Relaxed structures: CsK2OsO4

In CsK2OsO4, one Os atom in 4 was replaced by Co, Re or Ir. All runs used one cell of 32 atoms, in which the atoms and the lattice relaxed.

CsK2OsO4 (I-4m2), spin-polarized, relaxed in r2SCAN+D3(BJ)-ATM:
{"group": "I-4m2", "cell": {"a": 6.418, "c": 7.592}, "sites": [["Cs", "2a", 0, 0, 0], ["K", "2b", 0, 0, 0.5], ["K", "2d", 0, 0.5, 0.75], ["O", "8h", 0.2023, 0.2977, 0.25], ["Os", "2c", 0, 0.5, 0.25]]}

Co substituting for Os in CsK2OsO4 (I-4m2), 1 in 4, spin-polarized, relaxed in r2SCAN:
{"group": "I-42m", "cell": {"a": 8.908, "c": 16.577}, "sites": [["Co", "2b", 0, 0, 0.5], ["Cs", "8i", 0.2379, 0.2379, 0.6192], ["K", "4c", 0, 0.5, 0], ["K", "4e", 0, 0, 0.2127], ["K", "8i", 0.2467, 0.2467, 0.4054], ["O", "8f", 0, 0.2083, 0], ["O", "8g", 0, 0.2012, 0.5], ["O", "16j", 0.0327, 0.3116, 0.7836], ["Os", "2a", 0, 0, 0], ["Os", "4d", 0, 0.5, 0.25]]}

Co substituting for Os in CsK2OsO4 (I-4m2), 1 in 4, spin-polarized, relaxed in PBEsol:
{"group": "I-42m", "cell": {"a": 8.881, "c": 16.119}, "sites": [["Co", "2b", 0, 0, 0.5], ["Cs", "8i", 0.237, 0.237, 0.6206], ["K", "4c", 0, 0.5, 0], ["K", "4e", 0, 0, 0.2161], ["K", "8i", 0.2442, 0.2442, 0.4011], ["O", "8f", 0, 0.2073, 0], ["O", "8g", 0, 0.2019, 0.5], ["O", "16j", 0.0284, 0.3066, 0.7793], ["Os", "2a", 0, 0, 0], ["Os", "4d", 0, 0.5, 0.25]]}

Re substituting for Os in CsK2OsO4 (I-4m2), 1 in 4, spin-polarized, relaxed in r2SCAN:
{"group": "I-42m", "cell": {"a": 9.11, "c": 15.388}, "sites": [["Cs", "8i", 0.2492, 0.2492, 0.1256], ["K", "4c", 0, 0.5, 0], ["K", "4e", 0, 0, 0.2489], ["K", "8i", 0.2492, 0.2492, 0.8752], ["O", "8f", 0, 0.2017, 0], ["O", "8g", 0, 0.2007, 0.5], ["O", "16j", 0.0024, 0.2983, 0.7516], ["Os", "2a", 0, 0, 0], ["Os", "4d", 0, 0.5, 0.25], ["Re", "2b", 0, 0, 0.5]]}

Re substituting for Os in CsK2OsO4 (I-4m2), 1 in 4, spin-polarized, relaxed in PBEsol:
{"group": "I-42m", "cell": {"a": 9.058, "c": 15.231}, "sites": [["Cs", "8i", 0.2491, 0.2491, 0.1258], ["K", "4c", 0, 0.5, 0], ["K", "4e", 0, 0, 0.2492], ["K", "8i", 0.249, 0.249, 0.8753], ["O", "8f", 0, 0.2028, 0], ["O", "8g", 0, 0.2018, 0.5], ["O", "16j", 0.0027, 0.2972, 0.7517], ["Os", "2a", 0, 0, 0], ["Os", "4d", 0, 0.5, 0.25], ["Re", "2b", 0, 0, 0.5]]}

Ir substituting for Os in CsK2OsO4 (I-4m2), 1 in 4, spin-polarized, relaxed in r2SCAN:
{"group": "I-42m", "cell": {"a": 9.1, "c": 15.349}, "sites": [["Cs", "8i", 0.2466, 0.2466, 0.624], ["Ir", "2b", 0, 0, 0.5], ["K", "4c", 0, 0.5, 0], ["K", "4e", 0, 0, 0.246], ["K", "8i", 0.2443, 0.2443, 0.3794], ["O", "8f", 0, 0.2011, 0], ["O", "8g", 0, 0.2064, 0.5], ["O", "16j", 0.0014, 0.299, 0.7521], ["Os", "2a", 0, 0, 0], ["Os", "4d", 0, 0.5, 0.25]]}

Ir substituting for Os in CsK2OsO4 (I-4m2), 1 in 4, spin-polarized, relaxed in PBEsol:
{"group": "I-42m", "cell": {"a": 9.045, "c": 15.198}, "sites": [["Cs", "8i", 0.2465, 0.2465, 0.6239], ["Ir", "2b", 0, 0, 0.5], ["K", "4c", 0, 0.5, 0], ["K", "4e", 0, 0, 0.2449], ["K", "8i", 0.2434, 0.2434, 0.379], ["O", "8f", 0, 0.2023, 0], ["O", "8g", 0, 0.2074, 0.5], ["O", "16j", 0.0003, 0.2977, 0.7512], ["Os", "2a", 0, 0, 0], ["Os", "4d", 0, 0.5, 0.25]]}

Ir substituting for Os in CsK2OsO4 (I-4m2), 1 in 4, spin-polarized, relaxed in r2SCAN+D3(BJ)-ATM:
{"group": "I-42m", "cell": {"a": 9.075, "c": 15.173}, "sites": [["Cs", "8i", 0.2469, 0.2469, 0.6241], ["Ir", "2b", 0, 0, 0.5], ["K", "4c", 0, 0.5, 0], ["K", "4e", 0, 0, 0.2466], ["K", "8i", 0.2446, 0.2446, 0.3787], ["O", "8f", 0, 0.2015, 0], ["O", "8g", 0, 0.2067, 0.5], ["O", "16j", 0.0019, 0.2985, 0.7525], ["Os", "2a", 0, 0, 0], ["Os", "4d", 0, 0.5, 0.25]]}
